Relaxed structures: ZnTe

Biaxial strain was applied to ZnTe in the (001) plane. Positive strain is tensile. The atoms and the rest of the lattice relaxed, so that the only stress is the imposed one.

ZnTe (F-43m), +0.75% biaxial strain in the (001) plane, relaxed in PBEsol (VASP):
{"group": "I-4m2", "cell": {"a": 4.323, "c": 6.017}, "sites": [["Te", "2d", 0, 0.5, 0.75], ["Zn", "2b", 0, 0, 0.5]]}

ZnTe (F-43m), +2.25% biaxial strain in the (001) plane, relaxed in PBEsol (VASP):
{"group": "I-4m2", "cell": {"a": 4.388, "c": 5.912}, "sites": [["Te", "2d", 0, 0.5, 0.75], ["Zn", "2b", 0, 0, 0.5]]}

ZnTe (F-43m), +2.25% biaxial strain in the (001) plane, other dimensions held, relaxed in PBEsol (VASP):
{"group": "I-4m2", "cell": {"a": 4.388, "c": 6.069}, "sites": [["Te", "2d", 0, 0.5, 0.75], ["Zn", "2b", 0, 0, 0.5]]}
